Tetragonal Fe5Co6Pt2Ni from first principles

The starting structure is that of CoFe (Pm-3m), with 1/7 of the Co replaced by Ni and 2/7 of the Fe replaced by Pt in one ordered arrangement.

Structure relaxed by PBEsol in the program VASP. Relaxed separately: the machine-learned potential PET-OMat-S.

Computing times, on virtual CPUs of a shared server
Method | k-points | One run
PBEsol (VASP) | 11×11×2 | 4.9 min on 12 CPUs
PET-OMat-S | n/a | under 1 s on 1 CPU
One run is the wall time to compute the 14-atom cell from scratch, at fixed geometry with those k-points, plus any analysis of its bands, orbitals and charges, which differs between methods.

The density of states is a broadened average over interpolated bands, and can be 20% or more from the value at the Fermi level itself. The spins were started parallel, and another order may lie lower. The k-mesh alone can make changes of about 3% in the density of states, so its trend here is hardly resolved.

The crystal is tetragonal (P4mm). Its primitive cell in extended XYZ format, in Å:
14
Lattice="1.9827 0 1.9827 1.9827 0 -1.9827 0 20.4676 0" pbc="T T T"
Fe 0 3.057 0
Fe 0 5.859 0
Fe 0 8.657 0
Fe 0 14.663 0
Fe 0 17.476 0
Co 1.983 1.752 0
Co 1.983 4.475 0
Co 1.983 7.261 0
Co 1.983 13.35 0
Co 1.983 16.07 0
Co 1.983 18.787 0
Ni 1.983 9.947 0
Pt 0 0.034 0
Pt 0 11.652 0

At 0 K, PET-OMat-S finds it unstable, with imaginary vibration in a supercell of 56 atoms (down to 42i cm⁻¹).

Property | PBEsol | PET-OMat-S
Formation energy (eV/atom) | −0.029 | −0.056
Spin moment per atom (μB) | 1.79 | n/a
Volume per atom (Å³) | 11.49 | 12.00
Bulk modulus (GPa) | n/a | 183
Density of states within 0.4 eV of E_F (states/eV per atom) | 0.88 | n/a

It has no band gap in PBEsol, and the states at the Fermi level are mainly Co d and Fe d.